Relaxed structures: TiSn2S6

Biaxial strain was applied to TiSn2S6 in the (0001) plane. Positive strain is tensile. The atoms and the rest of the lattice relaxed, so that the only stress is the imposed one.

TiSn2S6 (P-3m1), -2.4% biaxial strain in the (0001) plane, relaxed in PBE+D3(BJ) (VASP):
{"group": "P-3m1", "cell": {"a": 3.492, "c": 17.434}, "sites": [["S", "2d", "1/3", "2/3", 0.0788], ["S", "2d", "1/3", "2/3", 0.4161], ["S", "2d", "1/3", "2/3", 0.7603], ["Sn", "2c", 0, 0, 0.3279], ["Ti", "1a", 0, 0, 0]]}

TiSn2S6 (P-3m1), -1.2% biaxial strain in the (0001) plane, relaxed in PBE+D3(BJ) (VASP):
{"group": "P-3m1", "cell": {"a": 3.535, "c": 17.304}, "sites": [["S", "2d", "1/3", "2/3", 0.0784], ["S", "2d", "1/3", "2/3", 0.416], ["S", "2d", "1/3", "2/3", 0.7601], ["Sn", "2c", 0, 0, 0.3279], ["Ti", "1a", 0, 0, 0]]}

TiSn2S6 (P-3m1), +1.2% biaxial strain in the (0001) plane, relaxed in PBE+D3(BJ) (VASP):
{"group": "P-3m1", "cell": {"a": 3.621, "c": 17.014}, "sites": [["S", "2d", "1/3", "2/3", 0.0774], ["S", "2d", "1/3", "2/3", 0.4159], ["S", "2d", "1/3", "2/3", 0.7597], ["Sn", "2c", 0, 0, 0.3281], ["Ti", "1a", 0, 0, 0]]}

TiSn2S6 (P-3m1), +2.4% biaxial strain in the (0001) plane, relaxed in PBE+D3(BJ) (VASP):
{"group": "P-3m1", "cell": {"a": 3.664, "c": 16.85}, "sites": [["S", "2d", "1/3", "2/3", 0.0769], ["S", "2d", "1/3", "2/3", 0.416], ["S", "2d", "1/3", "2/3", 0.7595], ["Sn", "2c", 0, 0, 0.3283], ["Ti", "1a", 0, 0, 0]]}

TiSn2S6 (P-3m1), +2.4% biaxial strain in the (0001) plane, other dimensions held, relaxed in PBE+D3(BJ) (VASP):
{"group": "P-3m1", "cell": {"a": 3.664, "c": 17.16}, "sites": [["S", "2d", "1/3", "2/3", 0.0758], ["S", "2d", "1/3", "2/3", 0.4142], ["S", "2d", "1/3", "2/3", 0.7585], ["Sn", "2c", 0, 0, 0.3278], ["Ti", "1a", 0, 0, 0]]}
